Crystal record: Nb5Ta4Co (P4/mmm)

Nb5Ta4Co was built from Nb5Mo4Co (P4/mmm) by replacing Mo by Ta.

How was it computed?
We optimised the atoms and lattice with plane-wave r2SCAN in VASP, keeping the symmetry. For comparison we relaxed it with PBEsol (VASP) and the machine-learned potential SevenNet-l3i5.

Computing times, on virtual CPUs of a shared Intel Xeon server
Method | k-points | One run
r2SCAN (VASP) | 10×10×2 | 4.4 min on 8 CPUs
PBEsol (VASP) | 10×10×2 | 1.7 min on 4 CPUs
SevenNet-l3i5 | n/a | under 1 s on 1 CPU
One run is the wall time to compute the 10-atom cell from scratch, at fixed geometry with those k-points, plus any analysis of its bands, orbitals and charges, which differs between methods.

The properties listed below are for a state with no moment on Co. Optical values are for the mean permittivity over polarisations, from direct transitions, broadened by 0.1 eV or more, and lack excitons, local fields and phonons. They have a k-mesh of their own (14×14×4), which can leave them a few per cent off. Free electrons have Gaussian fillings of 0.2 eV here, and an assumed damping of 0.1 eV. In tests on known metals, the reflectance of orange or red light was typically 5 points off, but up to 30 in coloured ones such as copper and gold. In tests on known crystals, the index and extinction at 193 nm were typically 0.1 off, and at times 0.6. The density of states is a broadened average over interpolated bands, and can be 20% or more from the value at the Fermi level itself.

What does the calculation predict?
Property | Method and value
Formation energy (eV/atom) | r2SCAN gives 0.023, PBEsol gives −0.008, SevenNet-l3i5 gives −0.030
Volume per atom (Å³) | r2SCAN gives 17.23, PBEsol gives 16.81, SevenNet-l3i5 gives 17.57
Reflectance at 589 nm (%) | r2SCAN gives 60.7, PBEsol gives 62.7
Refractive index at 589 nm | r2SCAN gives 2.41, PBEsol gives 2.55
Extinction coefficient at 193 nm | r2SCAN gives 3.10, PBEsol gives 3.00
Bulk modulus (GPa) | SevenNet-l3i5 gives 185
Density of states at E_F (states/eV per atom) | r2SCAN gives 1.19, PBEsol gives 1.21

It has no band gap in r2SCAN, and the states at the Fermi level are mainly Nb d and Ta d.

What is known of its stability?
At 0 K, SevenNet-l3i5 finds no imaginary vibration in a supercell of 40 atoms. In r2SCAN it is unstable against its elements.

Where are the atoms?
Tetragonal, P4/mmm (No. 123), with a = 3.254 Å, c = 16.273 Å
Co 1d (1/2, 1/2, 1/2)
Nb 1a (0, 0, 0), 2g (0, 0, 0.2087), 2g (0, 0, 0.4114)
Ta 2h (1/2, 1/2, 0.1034), 2h (1/2, 1/2, 0.3092)